Relaxed structures: Sn4Ge5Si5

One point defect at a time was put into Sn4Ge5Si5: Sn-on-Ge antisite (site 3 of 5); Li interstitial. The perfect cell has 28 atoms. Its lattice was held, and the atoms relaxed.

Sn4Ge5Si5 (P1), relaxed in PBEsol (GPAW):
28
Lattice="-1.1638 4.1309 5.7123 1.1638 4.1309 -5.7123 -13.4866 -2.0655 -5.6743" pbc="T T T"
Sn -8.792 2.066 -7.743
Sn -11.312 2.065 -6.635
Sn -6.898 2.066 -5.732
Si -11.562 0 -5.156
Si -11.562 4.131 -5.156
Ge -3.021 2.065 -5.047
Si -7.395 0.001 -4.288
Si -7.395 4.132 -4.288
Ge -3.55 4.131 -3.711
Ge -9.718 -0.001 -3.573
Ge -9.718 4.13 -3.573
Sn 0.331 4.131 -3.023
Si -5.723 0 -2.61
Si -5.723 4.131 -2.61
Sn -9.956 2.066 -2.031
Ge -1.986 4.13 -1.787
Ge -5.747 2.066 -1.259
Ge -5.747 6.197 -1.259
Sn -12.476 2.065 -0.923
Si -2.012 2.065 -0.433
Si -2.012 6.196 -0.433
Sn -8.062 2.066 -0.019
Ge -4.185 2.065 0.665
Si -0.333 2.065 1.244
Si -0.333 6.196 1.244
Ge -4.714 4.131 2.001
Sn -0.833 4.131 2.689
Ge -3.149 4.13 3.925

A neutral Sn-on-Ge antisite (site 3 of 5) in Sn4Ge5Si5 (P1), 28-atom cell, relaxed in PBEsol (GPAW):
28
Lattice="-1.1638 4.1309 5.7123 1.1638 4.1309 -5.7123 -13.4866 -2.0655 -5.6743" pbc="T T T"
Sn -8.829 2.063 -7.763
Sn -11.334 2.064 -6.647
Sn -6.961 2.063 -5.745
Si -11.568 0.002 -5.167
Si -11.504 4.129 -5.165
Sn -2.999 2.065 -5.021
Si -13.735 4.13 -4.425
Si -7.421 0.005 -4.3
Si -7.392 4.127 -4.302
Ge -9.736 0 -3.577
Ge -9.692 4.129 -3.572
Ge -3.574 4.219 -3.636
Sn 0.335 4.119 -3.049
Si -5.772 -0.006 -2.607
Si -5.758 4.137 -2.604
Sn -9.956 2.067 -2.036
Ge -1.953 4.134 -1.782
Ge -5.758 2.066 -1.255
Ge -5.853 6.196 -1.304
Sn -12.473 2.067 -0.929
Si -1.858 6.196 -0.462
Si -2.013 2.067 -0.427
Sn -8.07 2.068 -0.019
Ge -4.193 2.066 0.672
Si -0.332 2.065 1.242
Ge -4.743 4.044 2.078
Sn -0.816 4.142 2.672
Ge -3.113 4.128 3.931

A neutral Li interstitial in Sn4Ge5Si5 (P1), 28-atom cell, relaxed in PBEsol (GPAW):
29
Lattice="-1.1638 4.1309 5.7123 1.1638 4.1309 -5.7123 -13.4866 -2.0655 -5.6743" pbc="T T T"
Sn -8.775 2.025 -7.729
Sn -11.335 1.993 -6.604
Sn -6.87 2.073 -5.721
Si -11.561 4.133 -5.187
Si -11.576 0 -5.086
Ge -3.021 2.065 -5.045
Si -7.328 -0.001 -4.284
Si -7.38 4.131 -4.281
Ge -3.56 4.128 -3.723
Ge -9.647 -0.003 -3.558
Ge -9.713 4.129 -3.616
Sn 0.298 4.104 -3.036
Si -5.696 -0.001 -2.587
Si -5.717 4.131 -2.604
Li -12.1 0 -2.488
Sn -9.937 2.102 -2.018
Ge -2.014 4.139 -1.785
Ge -5.732 2.07 -1.268
Ge -5.731 6.192 -1.267
Sn -12.494 2.138 -0.893
Si -2.056 2.067 -0.463
Si -2.023 6.197 -0.443
Sn -8.034 2.057 -0.009
Ge -4.198 2.066 0.677
Si -0.398 2.067 1.219
Si -0.327 6.198 1.202
Ge -4.714 4.135 1.991
Sn -0.861 4.162 2.677
Ge -3.171 4.124 3.929
